Triclinic In5GaAsP3Sb2 from first principles

In5GaAsP3Sb2 was built from In5GaP4Sb2 (C222; itself made from InP by substitution) by replacing 25% of the P by As in an ordered pattern.

We optimised the atoms and lattice with plane-wave r2SCAN. For comparison we relaxed it with the hybrid HSE06 and PBEsol.

Computing times, on virtual CPUs of a shared AMD EPYC server
Method | k-points | One run
r2SCAN | 4×4×4 | 2.2 min on 1 CPU
PBEsol | 4×4×4 | 92 s on 1 CPU
HSE06 | 3×3×3 | 1.7 min on 2 CPUs
HISS | 3×3×3 | 1.8 min on 2 CPUs
One run is the wall time to compute the 12-atom cell from scratch, at fixed geometry with those k-points, plus any analysis of its bands, orbitals and charges, which differs between methods. Semilocal runs correct the energies, forces and stresses of HSE06 and HISS for a coarse k-mesh, and a single run's time leaves them out.

Spin-orbit coupling is left out of the properties listed below, though the crystal holds Sb. The formation energy's elemental references include orthorhombic P. The HSE06 k-mesh is coarse, which can put its gap about 0.1 eV off.

Method | Band gap (eV) | Formation energy (eV/atom) | Volume per atom (Å³) | Bulk modulus (GPa)
r2SCAN | 0.27 | −0.294 | 28.06 | n/a
HSE06 | 0.57 | −0.270 | 28.02 | n/a
PBEsol | 0.00 | −0.137 | 27.70 | 57

The r2SCAN gap is so narrow that the bands may be crossed or inverted. The hybrid HISS in a DFT program disagrees on the band gap, giving 0.99 eV.

At 0 K, r2SCAN finds no imaginary vibration at the zone centre.

data_In5GaAsP3Sb2
_symmetry_space_group_name_H-M 'P1'
_symmetry_Int_Tables_number 1
_cell_length_a 6.078
_cell_length_b 6.079
_cell_length_c 9.602
_cell_angle_alpha 90.04
_cell_angle_beta 108.38
_cell_angle_gamma 90.06
loop_
_atom_site_label
_atom_site_fract_x
_atom_site_fract_y
_atom_site_fract_z
As1 0.312 0.2638 0.1469
P1 0.8338 0.7369 0.1451
P2 0.1634 0.7374 0.8511
P3 0.6874 0.2636 0.8533
Ga1 0.9933 0.5053 0.996
In1 0.848 0.0033 0.6967
In2 0.3457 0.4973 0.6919
In3 0.502 0.9955 0.9973
In4 0.6622 0.5053 0.312
In5 0.1495 0.9927 0.3067
Sb1 0.001 0.2438 0.5005
Sb2 0.5018 0.755 0.5027